Crystal record: RhNiCu2 (C2/m)

RhNiCu2 was modelled from RhPtCu2 (C2/m; itself made from Pt by substitution) by replacing Pt by Ni.

PBE: plane-wave DFT (VASP), gave the structure
SevenNet-0: machine-learned potential, relaxed for itself
LDA: plane-wave DFT (Quantum ESPRESSO), at the PBE geometry

Computing times, on virtual CPUs of a shared server
Method | k-points | One run
PBE (VASP) | 15×15×8 | not given
LDA (Quantum ESPRESSO) | 15×15×8 | 15 min on 6 CPUs
SevenNet-0 | n/a | under 1 s on 1 CPU
One run is the wall time to compute the 4-atom cell from scratch, at fixed geometry with those k-points, plus any analysis of its bands, orbitals and charges, which differs between methods.

The plasma energy is the unscreened one, from the bands' slopes on the Fermi surface, which was sampled on a fine grid of its own, and not on the k-mesh. It is not the plasmon's energy, which is shifted by transitions between bands. Among metals that have been measured, Drude fits to optical data mostly come within 10% of such values for simple and noble metals. They are up to about 40% lower for transition metals and their compounds, and lower still for strongly correlated ones. The mean over directions is a root mean square. The spins were started parallel, and another order may lie lower.

The crystal is monoclinic (C2/m). Its primitive cell in extended XYZ format, in Å:
4
Lattice="4.3219 -1.3003 -0.0237 4.3219 1.3003 -0.0237 -0.8114 0 4.388" pbc="T T T"
Cu 6.299 0 1.09
Cu 1.534 0 3.251
Rh 0 0 0
Ni 3.916 0 2.17

Method | Formation energy (eV/atom) | Spin moment per atom (μB) | Volume per atom (Å³) | Drude plasma energy (mean over directions), in eV
PBE | 0.041 | 0.12 | 12.32 | 5.14
SevenNet-0 | 0.041 | n/a | 12.40 | n/a
LDA | n/a | 0.00 | n/a | n/a

It has no band gap in PBE, and the states at the Fermi level are mainly Rh d and Ni d. With 19×19×11 k-points in place of 15×15×8, PBE gives a spin moment per atom of 0.08 μB.

At 0 K, SevenNet-0 finds no imaginary vibration in a supercell of 32 atoms. In PBE it is unstable against its elements.